Relaxed structures: NaLiCr2O4

One point defect at a time was put into NaLiCr2O4: Cr vacancy; N interstitial; H interstitial. The perfect cell has 32 atoms. Its lattice was held, and the atoms relaxed.

NaLiCr2O4 (P-1), spin-polarized, relaxed in PBE:
{"group": "P-1", "cell": {"a": 2.932, "b": 5.147, "c": 5.407, "alpha": 98.63, "beta": 105.71, "gamma": 91.09}, "sites": [["Cr", "2i", 0.2518, 0.7526, 0.497], ["Li", "1a", 0, 0, 0], ["Na", "1e", 0.5, 0.5, 0], ["O", "2i", 0.1498, 0.3774, 0.296], ["O", "2i", 0.3511, 0.1085, 0.7167]]}

A neutral Cr vacancy in NaLiCr2O4 (P-1), 32-atom cell, spin-polarized, relaxed in PBE:
31
Lattice="-0.8358 -2.9808 5.1069 5.2064 4.3993 -0.037 -6.0397 4.3482 5.0305" pbc="T T T"
O 3.696 3.06 0.457
Cr 2.39 4.342 1.23
O 1.259 3.068 2.033
Na -0.309 1.42 2.425
O -2.056 2.882 3.127
O 3.165 4.357 3.131
O 3.113 1.434 3.369
Cr 1.98 2.843 3.721
Cr -3.24 1.434 3.815
Cr -3.226 4.385 3.825
Cr 1.945 -0.094 3.958
O 0.708 1.408 4.524
O -4.481 2.928 4.51
O 0.766 4.355 4.489
Li -0.824 -0.083 4.955
Li 4.321 1.442 5.013
Li -0.865 2.834 5.01
Li -0.817 5.928 4.962
O -2.406 4.103 5.533
O -2.44 1.386 5.631
O 2.754 2.88 5.601
Cr -3.629 -0.069 6.338
Cr -3.649 2.991 6.341
O -4.755 1.43 6.974
O 0.399 2.876 6.986
O -4.783 4.169 7.076
Na -1.307 4.406 7.517
Na -1.345 7.16 7.468
Na -1.283 1.43 7.614
O -2.865 2.868 8.277
O -5.293 2.899 9.42

A neutral N interstitial in NaLiCr2O4 (P-1), 32-atom cell, spin-polarized, relaxed in PBE:
33
Lattice="-0.8358 -2.9808 5.1069 5.2064 4.3993 -0.037 -6.0397 4.3482 5.0305" pbc="T T T"
Li 4.948 4.4 0.218
O 3.646 2.882 0.512
Cr 2.405 4.315 1.193
O 1.201 2.88 1.86
Na -0.406 1.386 2.521
Na -0.416 4.304 2.495
O 3.086 1.411 3.041
O -2.062 2.844 3.116
O 3.209 4.247 3.059
Cr 2.018 5.698 3.699
Cr 1.962 2.857 3.759
Cr -3.349 4.313 3.793
O 0.732 1.41 4.484
O 0.745 4.302 4.468
N -4.239 2.697 4.599
Li -0.988 5.686 4.935
Li -0.836 2.753 4.959
Li -0.801 -0.093 5.058
O -2.343 1.303 5.593
O 2.809 2.801 5.587
O -2.419 4.308 5.552
Cr -3.649 5.77 6.229
Cr 1.6 4.272 6.272
Cr -3.58 2.778 6.351
O 0.404 2.804 6.943
O -4.808 4.267 6.908
O -4.766 1.336 6.975
Na -1.286 4.195 7.355
Na -1.232 7.119 7.562
O -2.884 2.742 8.298
Cr -4.055 4.311 8.817
O -0.754 5.018 9.189
O -5.244 2.942 9.517

A neutral H interstitial in NaLiCr2O4 (P-1), 32-atom cell, spin-polarized, relaxed in PBE:
33
Lattice="-0.8358 -2.9808 5.1069 5.2064 4.3993 -0.037 -6.0397 4.3482 5.0305" pbc="T T T"
O 3.659 2.937 0.532
Cr 2.422 4.383 1.234
O 1.225 2.929 1.896
Na -0.411 1.446 2.506
Na -0.395 -1.469 2.558
O -1.96 3.009 3.098
O 3.156 4.337 3.133
O 3.151 1.477 3.167
Cr 1.967 0.002 3.826
Cr -3.177 1.462 3.777
Cr 1.936 2.9 3.797
Cr -3.198 4.392 3.775
O 0.715 1.431 4.524
O -4.486 2.962 4.514
O 0.443 4.302 4.633
Li -0.859 6.189 4.929
Li -0.891 2.449 5.027
H -0.496 4.226 4.956
Li -0.755 -2.907 5.096
Li -0.859 -0.166 5.076
O -2.391 1.384 5.623
O 2.791 2.879 5.605
O -2.353 4.342 5.58
Cr -3.607 2.891 6.3
Cr -3.608 5.816 6.278
Cr -3.611 -0.04 6.391
O -4.783 1.449 7.002
O 0.42 2.884 6.985
O -4.792 4.364 6.951
Na -1.215 4.374 7.543
Na -1.219 1.456 7.59
O -2.862 2.907 8.222
O -5.296 2.879 9.584
